Cu2PbSnTe4 (I-4)

The starting structure is that of LiGaTe2 (I-42d), with Ga replaced by equal parts of Pb and Sn and Li replaced by Cu in one ordered arrangement.

How was it computed?
We optimised the atoms and lattice with plane-wave PBEsol in VASP, keeping the symmetry. We then ran r2SCAN (VASP) on the result. For comparison we relaxed it with the machine-learned potential SevenNet-0.

Computing times, on virtual CPUs of a shared server
Method | k-points | One run
PBEsol (VASP) | 8×8×8 | 2.6 min on 6 CPUs
r2SCAN (VASP) | 8×8×8 | 6.4 min on 16 CPUs
SevenNet-0 | n/a | under 1 s on 1 CPU
One run is the wall time to compute the 8-atom cell from scratch, at fixed geometry with those k-points, plus any analysis of its bands, orbitals and charges, which differs between methods.

The density of states is a broadened average over interpolated bands, and can be 20% or more from the value at the Fermi level itself. The k-mesh alone can make changes of about 3% in the density of states, so its trend here is hardly resolved.

What does the calculation predict?
Formation energy (eV/atom): PBEsol gives −0.051, SevenNet-0 gives −0.205
Volume per atom (Å³): PBEsol gives 31.85, SevenNet-0 gives 33.49
Bulk modulus (GPa): SevenNet-0 gives 36
Density of states at E_F (states/eV per atom): PBEsol gives 0.46, r2SCAN gives 0.37
Highest phonon at Γ (cm⁻¹): SevenNet-0 gives 171

It has no band gap in PBEsol.

What is known of its stability?
At 0 K, local-orbital PBE+D3 in the program CP2K finds a vibration that is very soft or unstable.

Where are the atoms?
{"space_group": "I-4 (No. 82)", "abc_angstrom": [6.375, 6.375, 12.541], "angles": [90, 90, 90], "sites": [["Cu", "2b", 0, 0, 0.5], ["Cu", "2d", 0.5, 0, 0.25], ["Sn", "2a", 0, 0, 0], ["Te", "8g", 0.2668, 0.1928, 0.3818], ["Pb", "2c", 0, 0.5, 0.25]]}